Relaxed structures: Cu2ZnSnO4

Hydrostatic pressure was applied to Cu2ZnSnO4. The atoms and the lattice relaxed at each pressure.

Cu2ZnSnO4 (P4mm), unstable to distortion according to a learned potential, relaxed in r2SCAN+D3(BJ):
{"group": "P4mm", "cell": {"a": 3.828, "c": 7.675}, "sites": [["Cu", "1a", 0, 0, 0.0648], ["Cu", "1b", 0.5, 0.5, 0.4041], ["O", "2c", 0, 0.5, 0.0299], ["O", "2c", 0, 0.5, 0.4492], ["Sn", "1a", 0, 0, 0.5954], ["Zn", "1b", 0.5, 0.5, 0.9776]]}

Cu2ZnSnO4 (P4mm), unstable to distortion according to a learned potential, relaxed in PBE+D3(BJ):
{"group": "P4mm", "cell": {"a": 3.865, "c": 7.55}, "sites": [["Cu", "1a", 0, 0, 0.0634], ["Cu", "1b", 0.5, 0.5, 0.4084], ["O", "2c", 0, 0.5, 0.023], ["O", "2c", 0, 0.5, 0.4549], ["Sn", "1a", 0, 0, 0.6061], ["Zn", "1b", 0.5, 0.5, 0.9665]]}

Cu2ZnSnO4 (P4mm), at 1.5 GPa, relaxed in r2SCAN+D3(BJ):
{"group": "P4mm", "cell": {"a": 3.814, "c": 7.363}, "sites": [["Cu", "1a", 0, 0, 0.0678], ["Cu", "1b", 0.5, 0.5, 0.4022], ["O", "2c", 0, 0.5, 0.0291], ["O", "2c", 0, 0.5, 0.4502], ["Sn", "1a", 0, 0, 0.602], ["Zn", "1b", 0.5, 0.5, 0.9693]]}

Cu2ZnSnO4 (P4mm), at 1.5 GPa, relaxed in PBE+D3(BJ):
{"group": "P4mm", "cell": {"a": 3.858, "c": 7.194}, "sites": [["Cu", "1a", 0, 0, 0.0653], ["Cu", "1b", 0.5, 0.5, 0.407], ["O", "2c", 0, 0.5, 0.0214], ["O", "2c", 0, 0.5, 0.4562], ["Sn", "1a", 0, 0, 0.613], ["Zn", "1b", 0.5, 0.5, 0.9595]]}

Cu2ZnSnO4 (P4mm), at 3 GPa, relaxed in r2SCAN+D3(BJ):
{"group": "P4mm", "cell": {"a": 3.802, "c": 7.147}, "sites": [["Cu", "1a", 0, 0, 0.0705], ["Cu", "1b", 0.5, 0.5, 0.4006], ["O", "2c", 0, 0.5, 0.0285], ["O", "2c", 0, 0.5, 0.451], ["Sn", "1a", 0, 0, 0.6068], ["Zn", "1b", 0.5, 0.5, 0.963]]}

Cu2ZnSnO4 (P4mm), at 3 GPa, relaxed in PBE+D3(BJ):
{"group": "P4mm", "cell": {"a": 3.876, "c": 6.824}, "sites": [["Cu", "1a", 0, 0, 0.059], ["Cu", "1b", 0.5, 0.5, 0.4101], ["O", "2c", 0, 0.5, 0.0153], ["O", "2c", 0, 0.5, 0.4608], ["Sn", "1a", 0, 0, 0.6195], ["Zn", "1b", 0.5, 0.5, 0.9592]]}

Cu2ZnSnO4 (P4mm), at 4.5 GPa, relaxed in r2SCAN+D3(BJ):
{"group": "P4mm", "cell": {"a": 3.793, "c": 6.973}, "sites": [["Cu", "1a", 0, 0, 0.0725], ["Cu", "1b", 0.5, 0.5, 0.3994], ["O", "2c", 0, 0.5, 0.0279], ["O", "2c", 0, 0.5, 0.452], ["Sn", "1a", 0, 0, 0.6107], ["Zn", "1b", 0.5, 0.5, 0.9577]]}

Cu2ZnSnO4 (P4mm), at 4.5 GPa, relaxed in PBE+D3(BJ) (doubtful: it relaxed to a cell whose proportions differ from the given one's by over 8%):
{"group": "P4mm", "cell": {"a": 3.885, "c": 6.582}, "sites": [["Cu", "1a", 0, 0, 0.0576], ["Cu", "1b", 0.5, 0.5, 0.4112], ["O", "2c", 0, 0.5, 0.0117], ["O", "2c", 0, 0.5, 0.4634], ["Sn", "1a", 0, 0, 0.6228], ["Zn", "1b", 0.5, 0.5, 0.9584]]}

Cu2ZnSnO4 (P4mm), at 6 GPa, relaxed in r2SCAN+D3(BJ) (doubtful: the cell's symmetry or starting geometry may have kept it from a lower structure):
{"group": "P4mm", "cell": {"a": 3.893, "c": 6.456}, "sites": [["Cu", "1a", 0, 0, 0.0179], ["Cu", "1b", 0.5, 0.5, 0.4189], ["O", "2c", 0, 0.5, 0.0004], ["O", "2c", 0, 0.5, 0.466], ["Sn", "1a", 0, 0, 0.6127], ["Zn", "1b", 0.5, 0.5, 0.0177]]}

Cu2ZnSnO4 (P4mm), at 6 GPa, relaxed in PBE+D3(BJ):
{"group": "P4mm", "cell": {"a": 3.932, "c": 6.3}, "sites": [["Cu", "1a", 0, 0, 0.0358], ["Cu", "1b", 0.5, 0.5, 0.4188], ["O", "2c", 0, 0.5, 0.4685], ["O", "2c", 0, 0.5, 0.9962], ["Sn", "1a", 0, 0, 0.6195], ["Zn", "1b", 0.5, 0.5, 0.9966]]}
